Crystal record: Sc3Y2GaN6 (P-6m2)

Sc3Y2GaN6 was built from Sc3In2GaN6 (P3m1; itself made from InN by substitution) by replacing In by Y.

Our DFT code relaxed the cell in r2SCAN, with our DFT code's soft PAW datasets, plane waves to 500 eV, Gaussian smearing of 0.02 eV. That geometry also served for the hybrid HSE06 (our DFT code). A copy was also relaxed with PBEsol (our DFT code).

Computing times, on virtual CPUs of a shared AMD EPYC server
Method | k-points | One run
r2SCAN (our DFT code) | 8×8×2 | 40 s on 1 CPU
PBEsol (our DFT code) | 8×8×2 | 30 s on 1 CPU
r2SCAN+D3(BJ) (our DFT code) | 8×8×2 | 22 s on 1 CPU
OFR2 (VASP) | 8×8×2 | not given
HSE06 (our DFT code) | 5×5×1 | 52 s on 1 CPU
HISS (our DFT code) | 5×5×1 | 63 s on 1 CPU
One run is the wall time to compute the 12-atom cell from scratch, at fixed geometry with those k-points, plus any analysis of its bands, orbitals and charges, which differs between methods.

The cell's proportions changed by 29% as it relaxed.

The crystal is hexagonal (P-6m2). Its primitive cell in fractional coordinates:
a, b, c = 3.825, 3.825, 13.652 Å; α, β, γ = 90°, 90°, 120°
N 0.6667 0.3333 0.3086
N 0.3333 0.6667 0.1309
N 0.6667 0.3333 0.6514
N 0.3333 0.6667 0.48
N 0.6667 0.3333 0.98
N 0.3333 0.6667 0.8291
Sc 0.6667 0.3333 0.1317
Sc 0.6667 0.3333 0.48
Sc 0.6667 0.3333 0.8283
Ga 0.3333 0.6667 0.98
Y 0.3333 0.6667 0.3065
Y 0.3333 0.6667 0.6535

Property | Method and value
Band gap (eV) | r2SCAN gives 1.55, HSE06 gives 2.25, PBEsol gives 1.09
Formation energy (eV/atom) | r2SCAN gives −1.617, PBEsol gives −1.493
Volume per atom (Å³) | r2SCAN gives 14.42, PBEsol gives 14.16
Bulk modulus (GPa) | PBEsol gives 152
Harmonic-mean electron mass (m_e) | r2SCAN gives 0.545, PBEsol gives 0.491

In r2SCAN the gap is indirect; the valence edge is mainly N p; the conduction edge is mainly Sc d and Y d. The hybrid HISS in our DFT code disagrees on the band gap, giving 2.83 eV.

At 0 K, r2SCAN finds a vibration that is very soft or unstable, though r2SCAN+D3(BJ) in our DFT code finds no imaginary vibration at the zone centre.